Tetragonal SrCa2Zn2 from first principles

The starting structure is a calculated one from the Alexandria database (agm002966342).

r2SCAN: meta-GGA DFT (our DFT code), gave the structure
PBEsol: plane-wave DFT (our DFT code), relaxed for itself
PET-OMAD-S: machine-learned potential, relaxed for itself
v2-sregTM: meta-GGA DFT (VASP), at the r2SCAN geometry

Computing times, on virtual CPUs of a shared AMD EPYC server
Method | k-points | One run
r2SCAN (our DFT code) | 4×4×7 | 63 s on 1 CPU
r2SCAN (VASP) | 4×4×7 | not given
PBEsol (our DFT code) | 4×4×7 | 30 s on 1 CPU
v2-sregTM (VASP) | 4×4×7 | not given
revTPSS (VASP) | 4×4×7 | not given
HISS (our DFT code) | 4×4×7 | 62 s on 6 CPUs
HSE06 (our DFT code) | 4×4×7 | 48 s on 6 CPUs
PET-OMAD-S | n/a | under 1 s on 1 CPU
One run is the wall time to compute the 10-atom cell from scratch, at fixed geometry with those k-points, plus any analysis of its bands, orbitals and charges, which differs between methods.

v2-sregTM is a simplified and regularised form of Tao and Mo's meta-GGA. The density of states is a broadened average over interpolated bands, and can be 20% or more from the value at the Fermi level itself.

The crystal is tetragonal (P4/mbm). Its primitive cell in extended XYZ format, in Å:
10
Lattice="8.0271 0 0 0 8.0271 0 0 0 4.7396" pbc="T T T"
Ca 1.336 5.349 2.37
Ca 6.691 2.678 2.37
Ca 2.678 1.336 2.37
Ca 5.349 6.691 2.37
Zn 3.117 7.131 0
Zn 4.91 0.896 0
Zn 0.896 3.117 0
Zn 7.131 4.91 0
Sr 0 0 0
Sr 4.014 4.014 0

Property | Method and value
Formation energy (eV/atom) | r2SCAN gives −0.163, PBEsol gives −0.141, PET-OMAD-S gives −0.143
Bulk modulus (GPa) | PET-OMAD-S gives 27
Density of states within 0.4 eV of E_F (states/eV per atom) | r2SCAN gives 0.73, PBEsol gives 0.80, v2-sregTM gives 0.79

At 0 K, PET-OMAD-S finds no imaginary vibration in a supercell of 20 atoms.